Relaxed structures: In3GaSe4

Biaxial strain was applied to In3GaSe4 in the (110) plane. Positive strain is tensile. The atoms and the rest of the lattice relaxed, so that the only stress is the imposed one.

In3GaSe4 (I422), -2.4% biaxial strain in the (110) plane, relaxed in PBEsol (VASP):
{"group": "F222", "cell": {"a": 6.531, "b": 10.749, "c": 11.206}, "sites": [["Ga", "4b", 0, 0, 0.5], ["In", "4a", 0, 0, 0], ["In", "8j", 0.0011, 0.25, 0.25], ["Se", "8h", 0.25, 0.25, 0.0672], ["Se", "8i", 0.25, 0.0619, 0.75]]}

In3GaSe4 (I422), -1.2% biaxial strain in the (110) plane, relaxed in PBEsol (VASP):
{"group": "F222", "cell": {"a": 6.612, "b": 10.881, "c": 11.107}, "sites": [["Ga", "4b", 0, 0, 0.5], ["In", "4a", 0, 0, 0], ["In", "8j", 0.0005, 0.25, 0.25], ["Se", "8h", 0.25, 0.25, 0.067], ["Se", "8i", 0.25, 0.0644, 0.75]]}

In3GaSe4 (I422), +1.2% biaxial strain in the (110) plane, relaxed in PBEsol (VASP):
{"group": "F222", "cell": {"a": 6.772, "b": 10.923, "c": 11.146}, "sites": [["Ga", "4b", 0, 0, 0.5], ["In", "4a", 0, 0, 0], ["In", "8j", 0.0004, 0.25, 0.25], ["Se", "8h", 0.25, 0.25, 0.0696], ["Se", "8i", 0.25, 0.0669, 0.75]]}

In3GaSe4 (I422), +2.4% biaxial strain in the (110) plane, relaxed in PBEsol (VASP):
{"group": "F222", "cell": {"a": 6.853, "b": 10.831, "c": 11.278}, "sites": [["Ga", "4b", 0, 0, 0.5], ["In", "4a", 0, 0, 0], ["In", "8j", 0.0008, 0.25, 0.25], ["Se", "8h", 0.25, 0.25, 0.0722], ["Se", "8i", 0.25, 0.0669, 0.75]]}

In3GaSe4 (I422), +2.4% biaxial strain in the (110) plane, other dimensions held, relaxed in PBEsol (VASP):
{"group": "F222", "cell": {"a": 6.853, "b": 11.013, "c": 11.278}, "sites": [["Ga", "4b", 0, 0, 0.5], ["In", "4a", 0, 0, 0], ["In", "8j", 0.0004, 0.25, 0.25], ["Se", "8h", 0.25, 0.25, 0.0724], ["Se", "8i", 0.25, 0.0692, 0.75]]}
